ScBN2 (Amm2)

ScBN2 was modelled from AlBN2 (Amm2; itself made from BN by substitution) by replacing Al by Sc.

We optimised the atoms and lattice with plane-wave rev-vdW-DF2 in VASP, keeping the symmetry.

Computing times, on virtual CPUs of a shared server
Method | k-points | One run
rev-vdW-DF2 (VASP) | 11×11×5 | 2.6 min on 8 CPUs
One run is the wall time to compute the 12-atom cell from scratch, at fixed geometry with those k-points, plus any analysis of its bands, orbitals and charges, which differs between methods.

An atom moved by 1.1 Å as the cell relaxed, so its bonds may not be those that it was built with. The cell's proportions changed by 57% as it relaxed. A machine-learned potential finds that this structure, once disturbed, distorts and gains at least 311 meV per atom. The density of states is a broadened average over interpolated bands, and can be 20% or more from the value at the Fermi level itself.

{"space_group": "Amm2 (No. 38)", "abc_angstrom": [4.68, 2.856, 18.298], "angles": [90, 90, 90], "sites": [["B", "2b", 0.5, 0, 0.5367], ["B", "2a", 0, 0, 0.3618], ["B", "2b", 0.5, 0, 0.1533], ["N", "2a", 0, 0, 0.5951], ["N", "2b", 0.5, 0, 0.4583], ["N", "2a", 0, 0, 0.9006], ["N", "2b", 0.5, 0, 0.6904], ["N", "2a", 0, 0, 0.2854], ["N", "2b", 0.5, 0, 0.0725], ["Sc", "2a", 0, 0, 0.0237], ["Sc", "2b", 0.5, 0, 0.8815], ["Sc", "2a", 0, 0, 0.7073]]}

Formation energy (eV/atom): rev-vdW-DF2 gives −0.945
Volume per atom (Å³): rev-vdW-DF2 gives 10.19
Density of states within 0.4 eV of E_F (states/eV per atom): rev-vdW-DF2 gives 0.10

It has no band gap in rev-vdW-DF2, and the states at the Fermi level are mainly N p and Sc d.